Relaxed structures: Ag

Films of Ag with (311) faces were cut to different thicknesses. Each has the bulk's composition, and bare surfaces. The in-plane lattice was held at the bulk's, and all atoms relaxed.

The (311) surface of Ag (Fm-3m), 4.9 Å film, relaxed in r2SCAN:
4
Lattice="2.9012 0 0 -1.4506 4.8111 0 0 0 16.6644" pbc="T T F"
Ag 0 2.578 6.632
Ag 1.451 0.378 7.611
Ag 1.451 3.121 9.054
Ag 0 0.921 10.032

The (311) surface of Ag (Fm-3m), 4.9 Å film, relaxed in PBEsol:
4
Lattice="2.8655 0 0 -1.4328 4.752 0 0 0 16.6644" pbc="T T F"
Ag 0 2.557 6.64
Ag 1.433 0.383 7.631
Ag 1.433 3.073 9.033
Ag 0 0.899 10.025

The (311) surface of Ag (Fm-3m), 7.3 Å film, relaxed in r2SCAN:
6
Lattice="2.9012 0 0 -1.4506 4.8111 0 0 0 19.1073" pbc="T T F"
Ag 0 2.618 6.58
Ag 1.451 0.431 7.654
Ag 1.451 3.081 8.957
Ag 0 0.856 10.15
Ag 0 3.506 11.453
Ag 1.451 1.318 12.528

The (311) surface of Ag (Fm-3m), 7.3 Å film, relaxed in PBEsol:
6
Lattice="2.8655 0 0 -1.4328 4.752 0 0 0 19.1073" pbc="T T F"
Ag 0 2.589 6.609
Ag 1.433 0.427 7.682
Ag 1.433 3.041 8.962
Ag 0 0.847 10.145
Ag 0 3.461 11.425
Ag 1.433 1.299 12.499

The (311) surface of Ag (Fm-3m), 9.8 Å film, relaxed in r2SCAN:
8
Lattice="2.9012 0 0 -1.4506 4.8111 0 0 0 21.5502" pbc="T T F"
Ag 0 2.643 6.559
Ag 1.451 0.449 7.638
Ag 1.451 3.102 8.935
Ag 0 0.887 10.156
Ag 0 3.487 11.394
Ag 1.451 1.272 12.615
Ag 1.451 3.924 13.912
Ag 0 1.731 14.991

The (311) surface of Ag (Fm-3m), 9.8 Å film, relaxed in PBEsol:
8
Lattice="2.8655 0 0 -1.4328 4.752 0 0 0 21.5502" pbc="T T F"
Ag 0 2.612 6.604
Ag 1.433 0.445 7.679
Ag 1.433 3.06 8.954
Ag 0 0.875 10.164
Ag 0 3.445 11.387
Ag 1.433 1.26 12.596
Ag 1.433 3.875 13.871
Ag 0 1.708 14.946

The (311) surface of Ag (Fm-3m), 12.2 Å film, relaxed in r2SCAN:
10
Lattice="2.9012 0 0 -1.4506 4.8111 0 0 0 23.9931" pbc="T T F"
Ag 0 2.641 6.533
Ag 1.451 0.447 7.617
Ag 1.451 3.096 8.911
Ag 0 0.889 10.14
Ag 0 3.503 11.369
Ag 1.451 1.308 12.624
Ag 1.451 3.922 13.853
Ag 0 1.715 15.082
Ag 0 4.364 16.376
Ag 1.451 2.17 17.46

The (311) surface of Ag (Fm-3m), 12.2 Å film, relaxed in PBEsol:
10
Lattice="2.8655 0 0 -1.4328 4.752 0 0 0 23.9931" pbc="T T F"
Ag 0 2.611 6.591
Ag 1.433 0.444 7.674
Ag 1.433 3.056 8.945
Ag 0 0.876 10.162
Ag 0 3.46 11.378
Ag 1.433 1.292 12.615
Ag 1.433 3.876 13.831
Ag 0 1.696 15.048
Ag 0 4.308 16.32
Ag 1.433 2.141 17.402
